Relaxed structures from a DFT study of C on O's site in TiO2 (P42/mnm)

They can include metastable forms and reference structures, such as a clean host or a free molecule. Learned potentials proposed many of the starting structures, and made any amorphous part.

A periodic cell (CO51Ti26, charge +1, net moment 1 μB), relaxed in DD-RSH-CAM:
78
Lattice="9.1927 0 -2.9531 0 4.5963 -8.8593 4.5963 9.1927 0" pbc="T T T"
Ti 6.856 6.975 -10.306
O 10.084 8.226 -10.339
O 8.318 10.055 -10.319
Ti 11.476 11.427 -10.277
O 10.102 12.877 -10.33
O 8.28 5.555 -10.239
Ti 4.635 4.647 -8.893
Ti 4.578 9.251 -8.884
O 5.973 10.646 -8.891
O 12.363 12.366 -8.86
Ti 9.28 4.631 -8.805
O 6 6.014 -8.834
O 10.636 6.011 -8.831
O 3.124 7.722 -8.822
O 7.777 7.798 -8.839
Ti 9.204 9.127 -8.787
O 10.594 10.573 -8.848
O 7.818 12.375 -8.85
O 0.846 3.738 -7.365
O 5.5 3.729 -7.38
O 3.698 5.496 -7.385
O 8.296 5.494 -7.353
O 5.486 8.305 -7.393
O 10.091 8.283 -7.359
O 3.699 10.056 -7.381
O 8.308 10.055 -7.394
O 12.875 10.091 -7.399
Ti 6.847 11.62 -7.401
Ti 11.448 11.569 -7.394
Ti 6.904 6.869 -7.343
Ti 11.471 6.868 -7.264
Ti 2.456 7.007 -7.208
O 3.192 3.216 -5.955
Ti 4.752 9.241 -5.955
O 6.014 10.607 -5.951
O 7.775 3.189 -5.912
Ti 4.571 4.594 -5.913
Ti 9.104 4.571 -5.87
O 5.995 6.018 -5.893
O 10.594 5.983 -5.893
O 3.224 7.803 -5.853
O 7.768 7.789 -5.882
Ti 9.151 9.26 -5.899
O 10.561 10.626 -5.913
O 12.785 10.077 -4.467
Ti 2.308 2.318 -4.384
Ti 6.827 2.282 -4.417
O 0.89 3.729 -4.427
O 5.485 3.731 -4.429
O 10.06 3.658 -4.412
O 3.711 5.495 -4.42
O 8.289 5.461 -4.415
Ti 6.879 6.926 -4.409
Ti 11.407 6.885 -4.378
O 5.476 8.318 -4.422
O 10.098 8.289 -4.436
O 8.316 10.075 -4.426
O 1.365 1.425 -3.101
Ti 4.477 9.292 -3.063
O 3.229 3.181 -3.024
Ti 9.232 4.505 -2.958
Ti 4.594 4.634 -2.968
O 12.365 7.686 -2.964
O 6.029 1.396 -2.942
O 7.77 3.185 -2.938
O 10.57 5.961 -2.936
O 5.979 6.06 -2.898
O 3.222 7.761 -2.915
O 7.806 7.77 -2.946
Ti 9.213 9.165 -2.946
Ti 8.876 0.051 -2.848
O 3.822 0.91 -1.513
Ti 2.338 2.298 -1.505
O 5.475 3.712 -1.463
O 3.669 5.434 -1.472
Ti 7.062 6.774 -1.457
O 5.706 8.707 -1.314
C 1.405 0.684 -0.744

A periodic cell (CO51Ti26), relaxed in DD-RSH-CAM:
78
Lattice="9.1927 0 -2.9531 0 4.5963 -8.8593 4.5963 9.1927 0" pbc="T T T"
O 10.042 7.674 -10.949
Ti 6.894 6.934 -10.357
O 8.246 5.49 -10.29
O 8.383 9.987 -10.332
Ti 11.539 11.469 -10.341
O 10.084 12.88 -10.332
O 3.339 7.773 -8.885
O 7.78 7.803 -8.854
Ti 4.653 9.172 -8.852
O 10.592 10.533 -8.859
O 6.03 10.616 -8.863
O 12.374 12.348 -8.859
O 7.821 12.351 -8.852
Ti 4.698 4.531 -8.845
Ti 9.211 4.691 -8.843
O 5.987 6.011 -8.849
O 10.635 5.999 -8.814
C 1.112 6.484 -8.688
Ti 9.047 9.324 -8.668
O 0.898 3.745 -7.393
O 5.512 3.676 -7.378
O 3.744 5.423 -7.396
O 8.292 5.503 -7.416
Ti 2.587 6.856 -7.38
Ti 6.907 6.872 -7.379
Ti 11.442 6.908 -7.379
O 5.502 8.31 -7.352
O 10.039 8.315 -7.372
O 3.731 10.082 -7.385
O 12.925 10.092 -7.353
Ti 11.524 11.462 -7.396
Ti 6.812 11.607 -7.371
O 8.261 10.103 -7.322
O 3.19 3.202 -5.905
O 7.763 3.173 -5.914
Ti 4.623 4.553 -5.853
Ti 9.227 4.551 -5.911
O 6.011 5.996 -5.907
O 10.591 6.029 -5.915
O 7.785 7.769 -5.886
Ti 4.611 9.22 -5.897
O 5.995 10.63 -5.905
O 10.575 10.575 -5.911
O 3.166 7.883 -5.841
Ti 9.234 9.147 -5.797
O 10.1 3.748 -4.535
O 12.844 10.062 -4.467
Ti 2.286 2.308 -4.416
Ti 6.888 2.268 -4.443
O 0.877 3.702 -4.449
O 5.474 3.702 -4.432
O 3.737 5.516 -4.444
O 8.288 5.46 -4.444
Ti 6.869 6.908 -4.427
Ti 11.542 6.872 -4.408
O 5.496 8.298 -4.421
O 10.076 8.283 -4.398
O 8.299 10.073 -4.408
O 1.422 1.408 -2.969
O 3.196 3.242 -2.996
O 7.699 3.19 -2.995
Ti 4.556 4.61 -2.95
Ti 9.17 4.636 -3.031
Ti 9.214 0.158 -2.939
O 5.973 1.396 -2.934
O 10.606 5.922 -2.927
O 6.008 6.026 -2.925
O 3.209 7.778 -2.918
O 7.804 7.76 -2.943
O 12.325 7.757 -2.942
Ti 4.597 9.18 -2.94
Ti 9.177 9.213 -2.913
Ti 2.345 2.258 -1.469
O 5.509 3.734 -1.491
O 3.716 5.491 -1.465
Ti 6.886 6.932 -1.47
O 3.671 0.847 -1.448
O 5.553 8.389 -1.426

A periodic cell (CO51Ti26, charge -1, net moment 1 μB), relaxed in DD-RSH-CAM:
78
Lattice="9.1927 0 -2.9531 0 4.5963 -8.8593 4.5963 9.1927 0" pbc="T T T"
Ti 13.755 13.761 -11.803
O 8.26 5.464 -10.314
Ti 6.905 6.886 -10.347
O 10.083 8.312 -10.328
O 8.294 10.079 -10.332
Ti 11.481 11.475 -10.339
O 10.076 12.894 -10.335
Ti 4.615 4.61 -8.864
C 1.385 5.98 -8.864
O 5.994 6.008 -8.855
O 3.23 7.826 -8.856
O 7.782 7.779 -8.864
Ti 4.638 9.23 -8.871
Ti 9.19 9.197 -8.858
O 6.004 10.602 -8.864
O 7.774 12.393 -8.867
O 12.362 12.363 -8.858
Ti 9.244 4.653 -8.847
O 10.598 5.998 -8.818
O 10.589 10.585 -8.848
O 5.49 3.711 -7.39
O 3.723 5.501 -7.385
O 8.296 5.485 -7.38
Ti 2.349 6.926 -7.409
Ti 6.896 6.907 -7.378
O 5.492 8.307 -7.38
O 10.074 8.302 -7.378
O 3.71 10.079 -7.379
O 8.298 10.081 -7.382
O 12.909 10.098 -7.376
Ti 6.881 11.514 -7.361
Ti 11.521 11.503 -7.41
O 5.464 12.861 -7.361
O 3.195 3.201 -5.935
O 7.785 3.179 -5.908
Ti 4.596 4.577 -5.909
Ti 9.191 4.602 -5.899
O 6.008 6.012 -5.909
O 10.588 5.987 -5.9
O 7.783 7.781 -5.91
Ti 4.598 9.195 -5.901
Ti 9.2 9.213 -5.918
O 6.012 10.599 -5.915
O 10.587 10.598 -5.904
O 3.22 7.826 -5.812
O 5.505 3.715 -4.451
Ti 2.288 2.297 -4.402
Ti 6.897 2.273 -4.443
O 0.879 3.701 -4.431
O 10.087 3.717 -4.432
O 3.724 5.5 -4.443
O 8.294 5.48 -4.431
Ti 2.323 6.915 -4.428
Ti 6.883 6.888 -4.439
Ti 11.473 6.888 -4.446
O 5.501 8.307 -4.421
O 10.075 8.294 -4.429
O 8.304 10.075 -4.432
O 12.86 10.061 -4.449
O 3.225 3.223 -3.057
O 1.409 1.406 -2.994
O 5.998 1.404 -2.958
O 7.79 3.168 -2.952
Ti 4.603 4.599 -2.969
O 6.014 6.003 -2.965
O 12.322 7.718 -2.952
Ti 9.188 9.189 -2.963
Ti 9.196 4.597 -2.944
O 10.572 5.974 -2.947
O 3.178 7.776 -2.936
O 7.788 7.787 -2.949
Ti 4.633 9.221 -2.947
O 3.727 0.904 -1.483
O 5.492 3.707 -1.486
O 3.711 5.478 -1.488
Ti 6.896 6.918 -1.478
O 5.468 8.264 -1.497
Ti 2.355 2.353 -1.442

A periodic cell (CO51Ti26, charge -2), relaxed in DD-RSH-CAM:
78
Lattice="9.1927 0 -2.9531 0 4.5963 -8.8593 4.5963 9.1927 0" pbc="T T T"
Ti 11.493 11.494 -10.364
O 8.255 5.466 -10.299
Ti 6.908 6.866 -10.333
O 10.08 8.349 -10.303
O 8.289 10.087 -10.338
O 10.086 12.89 -10.329
Ti 4.57 4.598 -8.859
Ti 0.056 4.651 -8.859
C 1.402 5.993 -8.86
O 5.995 6.015 -8.856
O 3.224 7.822 -8.858
O 7.779 7.789 -8.86
Ti 4.595 9.188 -8.873
Ti 9.19 9.218 -8.858
O 6.011 10.607 -8.862
O 7.775 12.407 -8.865
O 12.373 12.369 -8.857
Ti 9.208 4.62 -8.849
O 10.592 5.993 -8.821
O 10.587 10.599 -8.842
O 5.495 3.706 -7.395
O 3.76 5.495 -7.356
O 8.288 5.49 -7.387
Ti 2.279 6.875 -7.449
Ti 6.898 6.902 -7.38
O 5.491 8.307 -7.38
O 10.075 8.307 -7.379
O 3.709 10.081 -7.38
O 8.297 10.09 -7.374
O 12.904 10.095 -7.38
Ti 6.855 11.502 -7.35
Ti 11.506 11.499 -7.404
O 5.46 12.854 -7.347
O 3.198 3.199 -5.92
O 7.784 3.189 -5.909
Ti 4.599 4.588 -5.915
Ti 9.208 4.617 -5.891
O 6.019 6.01 -5.904
O 10.589 6 -5.91
O 7.79 7.789 -5.913
Ti 4.57 9.166 -5.903
Ti 9.193 9.2 -5.913
O 6.017 10.603 -5.908
O 10.591 10.605 -5.909
O 3.222 7.825 -5.819
O 10.081 3.75 -4.456
Ti 2.314 6.907 -4.456
O 12.861 10.063 -4.47
Ti 2.297 2.304 -4.398
Ti 6.914 2.279 -4.448
O 0.878 3.702 -4.427
O 5.516 3.715 -4.437
O 3.727 5.499 -4.442
O 8.293 5.492 -4.425
Ti 6.894 6.882 -4.421
Ti 11.496 6.903 -4.442
O 5.502 8.308 -4.428
O 10.086 8.296 -4.442
O 8.31 10.078 -4.431
O 3.229 3.226 -3.05
O 1.407 1.401 -2.989
O 6.015 1.404 -2.961
O 7.804 3.17 -2.951
Ti 4.58 4.558 -2.971
O 6.02 6.011 -2.962
O 12.328 7.73 -2.955
O 7.797 7.79 -2.954
Ti 4.619 9.205 -2.953
Ti 9.193 9.19 -2.953
Ti 9.209 4.575 -2.94
O 10.579 5.98 -2.949
O 3.183 7.774 -2.948
O 3.761 0.898 -1.51
O 5.492 3.709 -1.484
O 3.712 5.482 -1.486
Ti 6.877 6.903 -1.474
O 5.465 8.259 -1.513
Ti 2.287 2.283 -1.405

A periodic cell (CO51Ti26, charge +5, net moment 1 μB), relaxed in DD-RSH-CAM:
78
Lattice="9.1927 0 -2.9531 0 4.5963 -8.8593 4.5963 9.1927 0" pbc="T T T"
O 8.756 5.859 -10.378
O 8.333 10.042 -10.365
O 10.074 12.876 -10.388
Ti 6.638 7.135 -10.33
O 9.879 7.821 -10.277
Ti 11.357 11.372 -10.337
C 9.685 6.646 -9.884
O 10.349 6.108 -8.953
Ti 4.663 4.494 -8.914
O 3.274 7.785 -8.892
O 7.707 7.804 -8.853
Ti 4.584 9.495 -8.92
O 6.022 10.642 -8.885
O 10.554 10.55 -8.891
O 7.852 12.329 -8.899
O 12.346 12.386 -8.92
Ti 9.189 4.302 -8.788
O 5.852 6.09 -8.822
Ti 9.08 9.293 -8.763
O 0.899 3.717 -7.415
O 5.537 3.673 -7.412
O 3.677 5.31 -7.437
O 8.286 5.394 -7.415
Ti 7.074 6.791 -7.406
Ti 4.025 7.074 -7.411
O 5.395 8.338 -7.442
O 10.077 8.317 -7.422
O 8.288 10.082 -7.369
O 3.693 10.164 -7.408
O 12.867 10.158 -7.449
Ti 6.93 11.591 -7.434
Ti 11.49 11.472 -7.311
O 10.579 5.999 -5.974
O 5.841 6.115 -6.043
O 7.804 3.146 -5.903
O 3.226 3.164 -5.935
Ti 4.658 4.446 -5.909
Ti 9.208 4.544 -5.892
O 7.817 7.736 -5.946
O 3.326 7.82 -5.906
Ti 9.273 9.14 -5.894
Ti 4.614 9.408 -5.852
O 10.616 10.574 -5.886
O 6.022 10.656 -5.949
Ti 2.365 2.186 -4.487
O 8.297 5.422 -4.475
O 3.666 5.512 -4.513
Ti 11.338 6.821 -4.487
Ti 6.772 7.049 -4.515
O 5.552 8.385 -4.523
O 8.315 10.072 -4.458
Ti 6.959 2.214 -4.375
O 0.919 3.665 -4.446
O 10.098 3.658 -4.413
O 5.49 3.755 -4.431
Ti 2.381 7.021 -4.418
O 10.071 8.285 -4.433
O 8.353 0.959 -4.262
Ti 9.046 4.586 -3.062
Ti 4.606 4.794 -3.079
O 3.246 3.252 -3.024
O 7.674 3.258 -2.952
O 10.563 5.926 -2.967
O 5.987 6.077 -3.002
O 12.309 7.747 -2.98
O 3.147 7.798 -2.995
O 7.779 7.797 -3.001
O 5.999 1.415 -2.898
O 1.507 1.477 -2.937
Ti 9.164 9.237 -2.937
Ti 4.649 9.276 -2.921
Ti 2.484 2.487 -1.654
Ti 6.977 6.919 -1.561
O 3.683 0.888 -1.478
O 5.436 3.83 -1.515
O 3.66 5.555 -1.536
O 5.565 8.312 -1.371
Ti 4.455 8.901 -0.091
